Relaxed structures: HfNi2Si2

In HfNi2Si2, every Ni atom was replaced by Ru, Ir or Pt. Each began in the structure of HfNi2Si2, and the atoms and the lattice relaxed within its symmetry.

HfRu2Si2 (I4/mmm), relaxed in LDA (VASP):
{"group": "I4/mmm", "cell": {"a": 4.032, "c": 9.201}, "sites": [["Hf", "2a", 0, 0, 0], ["Ru", "4d", 0, 0.5, 0.25], ["Si", "4e", 0, 0, 0.3749]]}

HfRu2Si2 (I4/mmm), relaxed in r2SCAN+rVV10 (our DFT code):
{"group": "I4/mmm", "cell": {"a": 4.059, "c": 9.243}, "sites": [["Hf", "2a", 0, 0, 0], ["Ru", "4d", 0, 0.5, 0.25], ["Si", "4e", 0, 0, 0.3743]]}

HfIr2Si2 (I4/mmm), relaxed in LDA (VASP):
{"group": "I4/mmm", "cell": {"a": 3.929, "c": 9.727}, "sites": [["Hf", "2a", 0, 0, 0], ["Ir", "4d", 0, 0.5, 0.25], ["Si", "4e", 0, 0, 0.3847]]}

HfIr2Si2 (I4/mmm), relaxed in r2SCAN+rVV10 (our DFT code):
{"group": "I4/mmm", "cell": {"a": 3.946, "c": 9.769}, "sites": [["Hf", "2a", 0, 0, 0], ["Ir", "4d", 0, 0.5, 0.25], ["Si", "4e", 0, 0, 0.3842]]}

HfPt2Si2 (I4/mmm), relaxed in PBEsol (our DFT code):
{"group": "I4/mmm", "cell": {"a": 3.95, "c": 10.067}, "sites": [["Hf", "2a", 0, 0, 0], ["Pt", "4d", 0, 0.5, 0.25], ["Si", "4e", 0, 0, 0.3892]]}

HfPt2Si2 (I4/mmm), relaxed in LDA (VASP):
{"group": "I4/mmm", "cell": {"a": 3.92, "c": 10.067}, "sites": [["Hf", "2a", 0, 0, 0], ["Pt", "4d", 0, 0.5, 0.25], ["Si", "4e", 0, 0, 0.39]]}

HfPt2Si2 (I4/mmm), relaxed in r2SCAN+rVV10 (our DFT code):
{"group": "I4/mmm", "cell": {"a": 3.958, "c": 10.055}, "sites": [["Hf", "2a", 0, 0, 0], ["Pt", "4d", 0, 0.5, 0.25], ["Si", "4e", 0, 0, 0.3892]]}

HfIr2Si2 (I4/mmm), held on the lattice of HfNi2Si2, relaxed in r2SCAN (our DFT code):
{"group": "I4/mmm", "cell": {"a": 3.724, "c": 9.62}, "sites": [["Hf", "2a", 0, 0, 0], ["Ir", "4d", 0, 0.5, 0.25], ["Si", "4e", 0, 0, 0.3882]]}

HfIr2Si2 (I4/mmm), held on the lattice of HfNi2Si2, relaxed in PBEsol (our DFT code):
{"group": "I4/mmm", "cell": {"a": 3.711, "c": 9.611}, "sites": [["Hf", "2a", 0, 0, 0], ["Ir", "4d", 0, 0.5, 0.25], ["Si", "4e", 0, 0, 0.3886]]}

HfIr2Si2 (I4/mmm), held on the lattice of HfNi2Si2, relaxed in LDA (VASP):
{"group": "I4/mmm", "cell": {"a": 3.689, "c": 9.525}, "sites": [["Hf", "2a", 0, 0, 0], ["Ir", "4d", 0, 0.5, 0.25], ["Si", "4e", 0, 0, 0.3892]]}

HfIr2Si2 (I4/mmm), held on the lattice of HfNi2Si2, relaxed in r2SCAN+rVV10 (our DFT code):
{"group": "I4/mmm", "cell": {"a": 3.713, "c": 9.609}, "sites": [["Hf", "2a", 0, 0, 0], ["Ir", "4d", 0, 0.5, 0.25], ["Si", "4e", 0, 0, 0.3884]]}

HfIr2Si2 (I4/mmm), held on the lattice of HfNi2Si2, relaxed in HSE06 (our DFT code):
{"group": "I4/mmm", "cell": {"a": 3.751, "c": 9.5}, "sites": [["Hf", "2a", 0, 0, 0], ["Ir", "4d", 0, 0.5, 0.25], ["Si", "4e", 0, 0, 0.387]]}
